Hexagonal Zr4N2TeSe from first principles

This crystal was derived from Zr4C2TeSe (P-6m2) by replacing C by N.

How was it computed?
We optimised the atoms and lattice with plane-wave r2SCAN in our DFT code, keeping the symmetry. For comparison we relaxed it with the hybrid HSE06 (our DFT code) and PBEsol (our DFT code).

Computing times, on virtual CPUs of a shared AMD EPYC server
Method | k-points | One run
r2SCAN (our DFT code) | 12×12×3 | 49 s on 1 CPU
PBEsol (our DFT code) | 12×12×3 | 32 s on 1 CPU
TPSS (VASP) | 12×12×3 | not given
HSE06 (our DFT code) | 10×10×3 | 72 s on 6 CPUs
HISS (our DFT code) | 10×10×3 | 66 s on 6 CPUs
One run is the wall time to compute the 8-atom cell from scratch, at fixed geometry with those k-points, plus any analysis of its bands, orbitals and charges, which differs between methods.

The resistivity is only the part that phonons cause in a perfect, ordered crystal, by the Boltzmann equation with harmonic phonons and no thermal expansion. In tests, half of 74 compounds measured 1.1 to 2 times r2SCAN's value, or 1.2 to 2.1 times PBEsol's, in part from their defects. A quarter measured more, carbides often several times as much, and a few about a third less than was computed. The mean over directions is the inverse of the mean conductivity, and is near a polycrystal's value. HSE06 tends to make a metal's bands too wide and its moments too large, so a GGA is often nearer to measurement.

Where are the atoms?
{"space_group": "P-6m2 (No. 187)", "abc_angstrom": [3.512, 3.512, 12.635], "angles": [90, 90, 120], "sites": [["N", "2h", 0.3333, 0.6667, 0.2595], ["Se", "1b", 0, 0, 0.5], ["Zr", "2i", 0.6667, 0.3333, 0.3462], ["Zr", "2g", 0, 0, 0.1708], ["Te", "1e", 0.6667, 0.3333, 0]]}

What is known of its stability?
At 0 K, r2SCAN finds no imaginary vibration in a supercell of 256 atoms.

What does the calculation predict?
Property | r2SCAN | HSE06 | PBEsol
Formation energy (eV/atom) | −1.488 | −1.451 | −1.484
Volume per atom (Å³) | 16.87 | 16.56 | 16.32
Resistivity from phonons at 300 K (mean over directions), in μΩ cm | 35.0 | n/a | 26.6
Bulk modulus (GPa) | n/a | n/a | 160

It has no band gap in r2SCAN, and the states at the Fermi level are mainly Zr d. It has none in HSE06 or HISS either.